Relaxed structures: Ti4NbMo3C4

One point defect at a time was put into Ti4NbMo3C4: Mo-on-Ti antisite (site 1 of 2); Ti-on-Mo antisite; H interstitial. The perfect cell has 24 atoms. Its lattice was held, and the atoms relaxed.

Ti4NbMo3C4 (R3m), relaxed in r2SCAN+D3(BJ)-ATM:
{"group": "R3m", "cell": {"a": 5.977, "c": 14.883}, "sites": [["C", "3a", 0, 0, 0.8753], ["C", "9b", 0.1685, 0.337, 0.7097], ["Mo", "9b", 0.0023, 0.5011, 0.6259], ["Nb", "3a", 0, 0, 0.623], ["Ti", "3a", 0, 0, 0.1225], ["Ti", "9b", 0.1703, 0.3406, 0.4575]]}

A neutral Mo-on-Ti antisite (site 1 of 2) in Ti4NbMo3C4 (R3m), 24-atom cell, relaxed in r2SCAN:
{"group": "R3m", "cell": {"a": 5.989, "c": 29.894}, "sites": [["C", "3a", 0, 0, 0.0623], ["C", "3a", 0, 0, 0.5626], ["C", "9b", 0.1682, 0.3364, 0.6451], ["C", "9b", 0.1684, 0.3369, 0.1454], ["Mo", "3a", 0, 0, 0.9387], ["Mo", "9b", 0.0024, 0.5012, 0.6868], ["Mo", "9b", 0.0025, 0.5013, 0.1879], ["Nb", "3a", 0, 0, 0.1882], ["Nb", "3a", 0, 0, 0.6873], ["Ti", "3a", 0, 0, 0.4393], ["Ti", "9b", 0.1699, 0.3397, 0.2706], ["Ti", "9b", 0.1708, 0.3417, 0.7714]]}

A neutral Mo-on-Ti antisite (site 1 of 2) in Ti4NbMo3C4 (R3m), 24-atom cell, relaxed in PBEsol:
{"group": "R3m", "cell": {"a": 5.963, "c": 29.519}, "sites": [["C", "3a", 0, 0, 0.0624], ["C", "3a", 0, 0, 0.5627], ["C", "9b", 0.1679, 0.3358, 0.645], ["C", "9b", 0.1682, 0.3363, 0.1456], ["Mo", "3a", 0, 0, 0.9383], ["Mo", "9b", 0.0031, 0.5015, 0.1878], ["Mo", "9b", 0.0035, 0.5018, 0.6867], ["Nb", "3a", 0, 0, 0.1884], ["Nb", "3a", 0, 0, 0.6876], ["Ti", "3a", 0, 0, 0.4386], ["Ti", "9b", 0.1697, 0.3394, 0.2707], ["Ti", "9b", 0.1707, 0.3413, 0.7715]]}

A neutral Mo-on-Ti antisite (site 1 of 2) in Ti4NbMo3C4 (R3m), 24-atom cell, relaxed in r2SCAN+D3(BJ)-ATM:
{"group": "R3m", "cell": {"a": 5.977, "c": 29.765}, "sites": [["C", "3a", 0, 0, 0.0623], ["C", "3a", 0, 0, 0.5626], ["C", "9b", 0.1682, 0.3364, 0.645], ["C", "9b", 0.1684, 0.3368, 0.1454], ["Mo", "3a", 0, 0, 0.9384], ["Mo", "9b", 0.0016, 0.5008, 0.6868], ["Mo", "9b", 0.002, 0.501, 0.1879], ["Nb", "3a", 0, 0, 0.1884], ["Nb", "3a", 0, 0, 0.6875], ["Ti", "3a", 0, 0, 0.4392], ["Ti", "9b", 0.1696, 0.3392, 0.2706], ["Ti", "9b", 0.1705, 0.3411, 0.7714]]}

A neutral Ti-on-Mo antisite in Ti4NbMo3C4 (R3m), 24-atom cell, relaxed in r2SCAN:
24
Lattice="-5.9893 0 0 -2.9946 5.1869 0 0 -3.4579 -9.9645" pbc="T T T"
Mo -4.509 -2.599 -9.363
Mo -1.48 -2.599 -9.363
Nb -5.989 0.006 -9.318
Mo -2.995 0.019 -9.347
C -2.995 1.745 -8.106
Ti -5.989 -1.753 -6.834
Ti -2.995 -1.72 -6.807
Ti -7.529 0.898 -6.838
Ti -4.45 0.898 -6.838
C -2.995 -0.02 -5.612
C -7.467 2.6 -5.625
C -4.512 2.6 -5.625
Mo -4.477 -0.894 -4.364
Mo -1.513 -0.894 -4.364
Ti -5.989 1.739 -4.396
Nb -2.995 1.73 -4.329
C -5.989 3.435 -3.112
Ti -2.995 -0.037 -1.867
Ti -5.989 -0.03 -1.842
Ti -7.451 2.621 -1.845
Ti -4.527 2.621 -1.845
C -5.989 1.709 -0.657
C -7.5 4.335 -0.64
C -4.479 4.335 -0.64

A neutral Ti-on-Mo antisite in Ti4NbMo3C4 (R3m), 24-atom cell, relaxed in PBEsol:
24
Lattice="-5.9631 0 0 -2.9816 5.1642 0 0 -3.4428 -9.8396" pbc="T T T"
Mo -4.493 -2.589 -9.247
Mo -1.47 -2.589 -9.247
Nb -5.963 0.005 -9.194
Mo -2.982 0.024 -9.236
C -2.982 1.732 -8.003
Ti -5.963 -1.746 -6.749
Ti -2.982 -1.716 -6.745
Ti -7.492 0.892 -6.749
Ti -4.434 0.892 -6.749
C -7.436 2.589 -5.551
C -4.491 2.589 -5.551
C -2.982 -0.018 -5.54
Mo -4.45 -0.892 -4.314
Mo -1.513 -0.892 -4.314
Ti -5.963 1.73 -4.335
Nb -2.982 1.726 -4.272
C -5.963 3.428 -3.073
Ti -5.963 -0.025 -1.834
Ti -2.982 -0.031 -1.835
Ti -7.42 2.608 -1.821
Ti -4.507 2.608 -1.821
C -5.963 1.704 -0.642
C -7.465 4.315 -0.628
C -4.461 4.315 -0.628

A neutral Ti-on-Mo antisite in Ti4NbMo3C4 (R3m), 24-atom cell, relaxed in r2SCAN+D3(BJ)-ATM:
24
Lattice="-5.9767 0 0 -2.9883 5.176 0 0 -3.4506 -9.9218" pbc="T T T"
Mo -4.497 -2.59 -9.322
Mo -1.48 -2.59 -9.322
Nb -5.977 0.008 -9.272
Mo -2.988 0.014 -9.309
C -2.988 1.739 -8.071
Ti -5.977 -1.748 -6.804
Ti -2.988 -1.719 -6.784
Ti -7.51 0.892 -6.81
Ti -4.444 0.892 -6.81
C -2.988 -0.021 -5.588
C -7.45 2.592 -5.601
C -4.503 2.592 -5.601
Ti -5.977 1.734 -4.374
Mo -4.471 -0.891 -4.345
Mo -1.505 -0.891 -4.345
Nb -2.988 1.724 -4.305
C -5.977 3.429 -3.098
Ti -2.988 -0.032 -1.859
Ti -5.977 -0.026 -1.84
Ti -7.439 2.615 -1.837
Ti -4.515 2.615 -1.837
C -5.977 1.706 -0.654
C -7.484 4.329 -0.638
C -4.469 4.329 -0.638

A neutral H interstitial in Ti4NbMo3C4 (R3m), 24-atom cell, relaxed in r2SCAN:
{"group": "R3m", "cell": {"a": 5.989, "c": 29.894}, "sites": [["C", "3a", 0, 0, 0.0623], ["C", "3a", 0, 0, 0.5622], ["C", "9b", 0.1682, 0.3365, 0.645], ["C", "9b", 0.1685, 0.3371, 0.1451], ["H", "3a", 0, 0, 0.3139], ["Mo", "9b", 0.0021, 0.5011, 0.187], ["Mo", "9b", 0.0033, 0.5016, 0.6869], ["Nb", "3a", 0, 0, 0.188], ["Nb", "3a", 0, 0, 0.6881], ["Ti", "3a", 0, 0, 0.439], ["Ti", "3a", 0, 0, 0.9391], ["Ti", "9b", 0.1706, 0.3413, 0.7712], ["Ti", "9b", 0.1707, 0.3415, 0.2713]]}

A neutral H interstitial in Ti4NbMo3C4 (R3m), 24-atom cell, relaxed in PBEsol:
{"group": "R3m", "cell": {"a": 5.963, "c": 29.519}, "sites": [["C", "3a", 0, 0, 0.0624], ["C", "3a", 0, 0, 0.5622], ["C", "9b", 0.168, 0.336, 0.6451], ["C", "9b", 0.1683, 0.3366, 0.1452], ["H", "3a", 0, 0, 0.314], ["Mo", "9b", 0.0035, 0.5017, 0.1869], ["Mo", "9b", 0.0049, 0.5024, 0.6868], ["Nb", "3a", 0, 0, 0.1883], ["Nb", "3a", 0, 0, 0.6884], ["Ti", "3a", 0, 0, 0.4382], ["Ti", "3a", 0, 0, 0.9383], ["Ti", "9b", 0.1704, 0.3408, 0.7713], ["Ti", "9b", 0.1705, 0.3411, 0.2714]]}

A neutral H interstitial in Ti4NbMo3C4 (R3m), 24-atom cell, relaxed in r2SCAN+D3(BJ)-ATM:
{"group": "R3m", "cell": {"a": 5.977, "c": 29.765}, "sites": [["C", "3a", 0, 0, 0.0624], ["C", "3a", 0, 0, 0.5622], ["C", "9b", 0.1682, 0.3364, 0.645], ["C", "9b", 0.1686, 0.3372, 0.1451], ["H", "3a", 0, 0, 0.3139], ["Mo", "9b", 0.0017, 0.5009, 0.187], ["Mo", "9b", 0.003, 0.5015, 0.6869], ["Nb", "3a", 0, 0, 0.1882], ["Nb", "3a", 0, 0, 0.6883], ["Ti", "3a", 0, 0, 0.4387], ["Ti", "3a", 0, 0, 0.9388], ["Ti", "9b", 0.1703, 0.3405, 0.7712], ["Ti", "9b", 0.1705, 0.3409, 0.2713]]}
